Relaxed structures: MoGeSi

Films of MoGeSi were cut with (010) or (100) faces. Each has the bulk's composition, and bare surfaces. Indices refer to the conventional cell of the ordered crystal (Cmmm). On the tetragonal axes of the simpler crystal in which Si and Ge aren't told apart, (010) is of the type {001} and (100) is of the type {110}. The in-plane lattice was held at the bulk's, and all atoms relaxed.

The (010) surface of MoGeSi (Cmmm), 8.1 Å film, relaxed in PBE (GPAW):
12
Lattice="4.6361 0 0 0 4.6401 0 0 0 19.7111" pbc="T T F"
Ge 2.318 2.32 6.271
Si 0 0 6.804
Mo 2.318 0 7.847
Mo 0 2.32 7.913
Ge 2.318 2.32 9.111
Si 0 0 9.227
Si 0 2.32 10.484
Ge 2.318 0 10.6
Mo 0 0 11.798
Mo 2.318 2.32 11.864
Si 0 2.32 12.907
Ge 2.318 0 13.44

The (100) surface of MoGeSi (Cmmm), 9.3 Å film, relaxed in PBE (GPAW):
24
Lattice="8.0751 0 0 0 4.6361 0 0 0 19.9601" pbc="T T F"
Ge 2.715 2.318 6.341
Ge 5.36 2.318 6.341
Si 1.259 0 6.594
Mo 4.038 0 6.622
Si 6.816 0 6.594
Mo 0 2.318 6.622
Si 2.733 0 8.793
Si 5.342 0 8.793
Ge 1.354 2.318 8.8
Mo 4.038 2.318 8.796
Ge 6.721 2.318 8.8
Mo 0 0 8.895
Mo 4.038 0 11.065
Si 1.305 0 11.167
Si 6.77 0 11.167
Mo 0 2.318 11.164
Ge 2.684 2.318 11.16
Ge 5.391 2.318 11.16
Mo 0 0 13.339
Mo 4.038 2.318 13.338
Si 2.779 0 13.366
Si 5.296 0 13.366
Ge 1.322 2.318 13.619
Ge 6.753 2.318 13.619
